Relaxed structures: Pb4SnS2Se3

In Pb4SnS2Se3, one Se atom in 12 (site 3 of 3) was replaced by P, Cl or Bi. All runs used one cell of 40 atoms, in which the atoms and the lattice relaxed.

P substituting for Se (site 3 of 3) in Pb4SnS2Se3 (R3m), 1 in 12, relaxed in r2SCAN:
{"group": "R3m", "cell": {"a": 8.538, "c": 52.415}, "sites": [["P", "3a", 0, 0, 0.7024], ["Pb", "3a", 0, 0, 0.1995], ["Pb", "3a", 0, 0, 0.6021], ["Pb", "3a", 0, 0, 0.797], ["Pb", "3a", 0, 0, 0.9998], ["Pb", "9b", 0.0017, 0.5009, 0.1993], ["Pb", "9b", 0.007, 0.5035, 0.7957], ["Pb", "9b", 0.1676, 0.3352, 0.936], ["Pb", "9b", 0.1707, 0.3413, 0.3345], ["S", "3a", 0, 0, 0.1004], ["S", "3a", 0, 0, 0.3013], ["S", "9b", 0.1668, 0.3336, 0.6352], ["S", "9b", 0.1703, 0.3405, 0.4309], ["Se", "3a", 0, 0, 0.4993], ["Se", "3a", 0, 0, 0.9014], ["Se", "9b", 0.1668, 0.3335, 0.2347], ["Se", "9b", 0.1677, 0.3354, 0.8316], ["Se", "9b", 0.1679, 0.3359, 0.0352], ["Sn", "3a", 0, 0, 0.4], ["Sn", "9b", 0.0233, 0.5117, 0.3991]]}

P substituting for Se (site 3 of 3) in Pb4SnS2Se3 (R3m), 1 in 12, relaxed in PBEsol:
{"group": "R3m", "cell": {"a": 8.427, "c": 51.799}, "sites": [["P", "3a", 0, 0, 0.2979], ["Pb", "3a", 0, 0, 0], ["Pb", "3a", 0, 0, 0.2031], ["Pb", "3a", 0, 0, 0.3976], ["Pb", "3a", 0, 0, 0.8003], ["Pb", "9b", 0.0029, 0.5015, 0.397], ["Pb", "9b", 0.0104, 0.5052, 0.9985], ["Pb", "9b", 0.1671, 0.3342, 0.1339], ["Pb", "9b", 0.1693, 0.3386, 0.5375], ["S", "3a", 0, 0, 0.6987], ["S", "3a", 0, 0, 0.9014], ["S", "9b", 0.0019, 0.501, 0.9025], ["S", "9b", 0.1669, 0.3339, 0.0318], ["Se", "3a", 0, 0, 0.0989], ["Se", "3a", 0, 0, 0.5016], ["Se", "9b", 0.0001, 0.5001, 0.2982], ["Se", "9b", 0.0005, 0.5003, 0.5019], ["Se", "9b", 0.1668, 0.3335, 0.4322], ["Sn", "3a", 0, 0, 0.599], ["Sn", "9b", 0.1753, 0.3505, 0.934]]}

Cl substituting for Se (site 3 of 3) in Pb4SnS2Se3 (R3m), 1 in 12, relaxed in r2SCAN:
{"group": "R3m", "cell": {"a": 8.602, "c": 52.767}, "sites": [["Cl", "3a", 0, 0, 0.6983], ["Pb", "3a", 0, 0, 0.199], ["Pb", "3a", 0, 0, 0.6017], ["Pb", "3a", 0, 0, 0.7964], ["Pb", "3a", 0, 0, 0.9996], ["Pb", "9b", 0.0004, 0.5002, 0.6011], ["Pb", "9b", 0.0038, 0.5019, 0.9981], ["Pb", "9b", 0.1685, 0.337, 0.5327], ["Pb", "9b", 0.1714, 0.3427, 0.131], ["S", "3a", 0, 0, 0.0949], ["S", "3a", 0, 0, 0.3025], ["S", "9b", 0.0052, 0.5026, 0.3018], ["S", "9b", 0.0143, 0.5071, 0.0997], ["Se", "3a", 0, 0, 0.4985], ["Se", "3a", 0, 0, 0.9017], ["Se", "9b", 0.0029, 0.5015, 0.9015], ["Se", "9b", 0.0055, 0.5028, 0.4992], ["Se", "9b", 0.0074, 0.5037, 0.7023], ["Sn", "3a", 0, 0, 0.4034], ["Sn", "9b", 0.1766, 0.3531, 0.7339]]}

Cl substituting for Se (site 3 of 3) in Pb4SnS2Se3 (R3m), 1 in 12, relaxed in PBEsol:
{"group": "R3m", "cell": {"a": 8.481, "c": 51.948}, "sites": [["Cl", "3a", 0, 0, 0.7005], ["Pb", "3a", 0, 0, 0.1995], ["Pb", "3a", 0, 0, 0.6022], ["Pb", "3a", 0, 0, 0.7966], ["Pb", "3a", 0, 0, 0.9999], ["Pb", "9b", 0.0025, 0.5012, 0.6018], ["Pb", "9b", 0.0058, 0.5029, 0.999], ["Pb", "9b", 0.1672, 0.3343, 0.533], ["Pb", "9b", 0.1692, 0.3385, 0.1308], ["S", "3a", 0, 0, 0.0964], ["S", "3a", 0, 0, 0.3025], ["S", "9b", 0.0006, 0.5003, 0.3013], ["S", "9b", 0.0014, 0.5007, 0.0982], ["Se", "3a", 0, 0, 0.4981], ["Se", "3a", 0, 0, 0.9013], ["Se", "9b", 0.0004, 0.5002, 0.9011], ["Se", "9b", 0.0004, 0.5002, 0.7018], ["Se", "9b", 0.0006, 0.5003, 0.4983], ["Sn", "3a", 0, 0, 0.4013], ["Sn", "9b", 0.1719, 0.3438, 0.7352]]}

Bi substituting for Se (site 3 of 3) in Pb4SnS2Se3 (R3m), 1 in 12, relaxed in r2SCAN:
{"group": "R3m", "cell": {"a": 8.588, "c": 52.984}, "sites": [["Bi", "3a", 0, 0, 0.7024], ["Pb", "3a", 0, 0, 0.1982], ["Pb", "3a", 0, 0, 0.6007], ["Pb", "3a", 0, 0, 0.7957], ["Pb", "3a", 0, 0, 0.9992], ["Pb", "9b", 0.1668, 0.3336, 0.3312], ["Pb", "9b", 0.1673, 0.3345, 0.532], ["Pb", "9b", 0.1673, 0.3347, 0.1298], ["Pb", "9b", 0.1675, 0.335, 0.9341], ["S", "3a", 0, 0, 0.1014], ["S", "3a", 0, 0, 0.2995], ["S", "9b", 0.003, 0.5015, 0.3019], ["S", "9b", 0.0119, 0.506, 0.1], ["Se", "3a", 0, 0, 0.5001], ["Se", "3a", 0, 0, 0.9015], ["Se", "9b", 0.002, 0.501, 0.9017], ["Se", "9b", 0.0048, 0.5024, 0.4995], ["Se", "9b", 0.0078, 0.5039, 0.703], ["Sn", "3a", 0, 0, 0.4029], ["Sn", "9b", 0.1734, 0.3469, 0.733]]}

Bi substituting for Se (site 3 of 3) in Pb4SnS2Se3 (R3m), 1 in 12, relaxed in PBEsol:
{"group": "R3m", "cell": {"a": 8.478, "c": 52.039}, "sites": [["Bi", "3a", 0, 0, 0.7017], ["Pb", "3a", 0, 0, 0.0001], ["Pb", "3a", 0, 0, 0.1994], ["Pb", "3a", 0, 0, 0.6023], ["Pb", "3a", 0, 0, 0.7966], ["Pb", "9b", 0.0008, 0.5004, 0.6019], ["Pb", "9b", 0.0056, 0.5028, 0.9991], ["Pb", "9b", "1/6", "1/3", 0.5328], ["Pb", "9b", 0.1671, 0.3342, 0.1304], ["S", "3a", 0, 0, 0.1004], ["S", "3a", 0, 0, 0.2986], ["S", "9b", 0.004, 0.502, 0.0985], ["S", "9b", 0.1677, 0.3355, 0.6343], ["Se", "3a", 0, 0, 0.4988], ["Se", "3a", 0, 0, 0.9004], ["Se", "9b", 0.0011, 0.5005, 0.7022], ["Se", "9b", 0.0015, 0.5007, 0.4984], ["Se", "9b", 0.1671, 0.3342, 0.2342], ["Sn", "3a", 0, 0, 0.4017], ["Sn", "9b", 0.1702, 0.3404, 0.7348]]}
